Relaxed structures: Cu2CdGeSe4

In Cu2CdGeSe4, one Cu atom in 8 was replaced by Ca or Fe. All runs used one cell of 32 atoms, in which the atoms and the lattice relaxed.

Cu2CdGeSe4 (I-42m), relaxed in vdW-DF3-opt1 (Quantum ESPRESSO):
{"group": "I-42m", "cell": {"a": 5.763, "c": 11.028}, "sites": [["Cd", "2a", 0, 0, 0], ["Cu", "4d", 0, 0.5, 0.25], ["Ge", "2b", 0, 0, 0.5], ["Se", "8i", 0.2326, 0.2326, 0.6372]]}

Ca substituting for Cu in Cu2CdGeSe4 (I-42m), 1 in 8, relaxed in r2SCAN (our DFT code):
{"group": "I-4", "cell": {"a": 8.26, "c": 22.654}, "sites": [["Ca", "2a", 0, 0, 0], ["Cd", "8g", 0.2398, 0.7542, 0.6301], ["Cu", "2b", 0, 0, 0.5], ["Cu", "2c", 0, 0.5, 0.25], ["Cu", "2d", 0, 0.5, 0.75], ["Cu", "4e", 0, 0, 0.246], ["Cu", "4f", 0, 0.5, 0.5041], ["Ge", "8g", 0.2414, 0.2449, 0.6284], ["Se", "8g", 0.0152, 0.2478, 0.5577], ["Se", "8g", 0.0163, 0.2791, 0.068], ["Se", "8g", 0.0183, 0.7545, 0.303], ["Se", "8g", 0.0184, 0.7475, 0.8073]]}

Ca substituting for Cu in Cu2CdGeSe4 (I-42m), 1 in 8, relaxed in PBEsol (our DFT code):
{"group": "I-4", "cell": {"a": 8.195, "c": 22.5}, "sites": [["Ca", "2a", 0, 0, 0], ["Cd", "8g", 0.2407, 0.7539, 0.6297], ["Cu", "2b", 0, 0, 0.5], ["Cu", "2c", 0, 0.5, 0.25], ["Cu", "2d", 0, 0.5, 0.75], ["Cu", "4e", 0, 0, 0.2459], ["Cu", "4f", 0, 0.5, 0.5044], ["Ge", "8g", 0.2404, 0.2448, 0.6285], ["Se", "8g", 0.0126, 0.2476, 0.5567], ["Se", "8g", 0.0153, 0.2808, 0.0675], ["Se", "8g", 0.0159, 0.7544, 0.3021], ["Se", "8g", 0.0162, 0.7474, 0.8064]]}

Ca substituting for Cu in Cu2CdGeSe4 (I-42m), 1 in 8, relaxed in vdW-DF3-opt1 (Quantum ESPRESSO):
{"group": "I-4", "cell": {"a": 8.231, "c": 22.551}, "sites": [["Ca", "2a", 0, 0, 0], ["Cd", "8g", 0.2406, 0.7538, 0.6296], ["Cu", "2b", 0, 0, 0.5], ["Cu", "2c", 0, 0.5, 0.25], ["Cu", "2d", 0, 0.5, 0.75], ["Cu", "4e", 0, 0, 0.2459], ["Cu", "4f", 0, 0.5, 0.5047], ["Ge", "8g", 0.2407, 0.2449, 0.6284], ["Se", "8g", 0.0128, 0.2474, 0.5566], ["Se", "8g", 0.0153, 0.2801, 0.0672], ["Se", "8g", 0.016, 0.7543, 0.3021], ["Se", "8g", 0.0163, 0.7474, 0.8063]]}

Fe substituting for Cu in Cu2CdGeSe4 (I-42m), 1 in 8, spin-polarized, relaxed in r2SCAN (our DFT code):
{"group": "I-4", "cell": {"a": 8.177, "c": 22.254}, "sites": [["Cd", "8g", 0.2477, 0.7498, 0.6255], ["Cu", "2b", 0, 0, 0.5], ["Cu", "2c", 0, 0.5, 0.25], ["Cu", "2d", 0, 0.5, 0.75], ["Cu", "4e", 0, 0, 0.2494], ["Cu", "4f", 0, 0.5, 0.5019], ["Fe", "2a", 0, 0, 0], ["Ge", "8g", 0.2488, 0.7495, 0.3743], ["Se", "8g", 0.0171, 0.2523, 0.0572], ["Se", "8g", 0.0178, 0.7504, 0.3069], ["Se", "8g", 0.0191, 0.7497, 0.8073], ["Se", "8g", 0.0202, 0.2489, 0.5577]]}

Fe substituting for Cu in Cu2CdGeSe4 (I-42m), 1 in 8, spin-polarized, relaxed in PBEsol (our DFT code):
{"group": "I-4", "cell": {"a": 8.114, "c": 22.112}, "sites": [["Cd", "8g", 0.2474, 0.7488, 0.6255], ["Cu", "2b", 0, 0, 0.5], ["Cu", "2c", 0, 0.5, 0.25], ["Cu", "2d", 0, 0.5, 0.75], ["Cu", "4e", 0, 0, 0.25], ["Cu", "4f", 0, 0.5, 0.5016], ["Fe", "2a", 0, 0, 0], ["Ge", "8g", 0.2493, 0.7494, 0.3745], ["Se", "8g", 0.0141, 0.2497, 0.0556], ["Se", "8g", 0.0151, 0.7499, 0.3063], ["Se", "8g", 0.0168, 0.75, 0.8062], ["Se", "8g", 0.0176, 0.249, 0.5566]]}
